Crystal record: AsFeO2S (Pmm2)

This crystal was built from BiFeO2S (Pmm2; itself made from BiFeO3 by substitution) by replacing Bi by As.

Method
The geometry is from rev-vdW-DF2 (VASP, 520 eV cutoff) under symmetry constraints.

Computing times, on virtual CPUs of a shared server
Method | k-points | One run
rev-vdW-DF2 (VASP) | 9×11×8 | 2.9 min on 6 CPUs
One run is the wall time to compute the 5-atom cell from scratch, at fixed geometry with those k-points, plus any analysis of its bands, orbitals and charges, which differs between methods.

A machine-learned potential finds that this structure, once disturbed, distorts and gains at least 521 meV per atom. The density of states is a broadened average over interpolated bands, and can be 20% or more from the value at the Fermi level itself. The formation energy's elemental references include the S8 molecule. Bulk AsFeO2S was computed with parallel spins. At its relaxed geometry under rev-vdW-DF2, one antiparallel start ends about 30 meV per magnetic atom higher, and no other order was tried.

Structure
The crystal is orthorhombic (Pmm2). Its primitive cell in extended XYZ format, in Å:
5
Lattice="4.2213 0 0 0 3.4131 0 0 0 4.9575" pbc="T T T"
O 0 0 4.111
O 0 1.707 1.295
S 2.111 0 1.959
Fe 0 0 2.41
As 2.111 1.707 0.349

Properties
Property | rev-vdW-DF2
Formation energy (eV/atom) | −0.531
Spin moment per atom (μB) | 0.57
Volume per atom (Å³) | 14.29
Density of states at E_F (states/eV per atom) | 0.41

It has no band gap in rev-vdW-DF2, and the states at the Fermi level are mainly Fe d and O p.